Trigonal Ni2AuSn2Sb2 from first principles

The starting structure is a calculated one, made by putting other elements into a structure from the Materials Project or the Crystallography Open Database and relaxing it with the learned potential PET-OMat.

How was it computed?
We optimised the atoms and lattice with plane-wave r2SCAN in VASP, keeping the symmetry. For comparison we relaxed it with PBEsol (VASP) and the machine-learned potential SevenNet-0.

Computing times, on virtual CPUs of a shared Intel Xeon server
Method | k-points | One run
r2SCAN (VASP) | 10×10×10 | not given
r2SCAN (GPAW) | 10×10×10 | 26 min on 8 CPUs
PBEsol (VASP) | 10×10×10 | not given
SevenNet-0 | n/a | under 1 s on 1 CPU
PBEsol+DMFT (w2dynamics) | 10×10×10 | not given
One run is the wall time to compute the 7-atom cell from scratch, at fixed geometry with those k-points, plus any analysis of its bands, orbitals and charges, which differs between methods. DMFT's k-points and times are for primitive cells, which can have fewer atoms, and one run covers its bands and all the iterations of its loop.

The properties listed below are for a state with no moment on Ni. The density of states is a broadened average over interpolated bands, and can be 20% or more from the value at the Fermi level itself.

Where are the atoms?
The crystal is trigonal (R-3m). Its primitive cell in fractional coordinates:
a, b, c = 4.303, 4.303, 9.179 Å; α, β, γ = 90°, 103.56°, 120°
Ni 0.2047 0.1023 0.307
Ni 0.7953 0.8977 0.693
Sn 0.773 0.3865 0.1595
Sn 0.227 0.6135 0.8405
Sb 0.4062 0.2031 0.6094
Sb 0.5938 0.7969 0.3906
Au 0 0 0

What does the calculation predict?
Property | r2SCAN | PBEsol | SevenNet-0
Formation energy (eV/atom) | −0.143 | −0.220 | −0.227
Volume per atom (Å³) | 20.25 | 19.87 | 20.68
Bulk modulus (GPa) | n/a | n/a | 82
Density of states at E_F (states/eV per atom) | 0.47 | 0.50 | n/a

It has no band gap in r2SCAN. Dynamical mean-field theory (PBEsol+DMFT in w2dynamics; U = 8.5 eV and J = 0.93 eV on Ni d; a static U of 2 eV on Sb p) describes the paramagnet at 600 K. Such results depend on U and J, and some true Mott insulators stay metals. The paramagnet is a Fermi liquid. It has a mass enhancement of 1.1 and no large unscreened d moment.

What is known of its stability?
At 0 K, SevenNet-0 finds no imaginary vibration in a supercell of 28 atoms.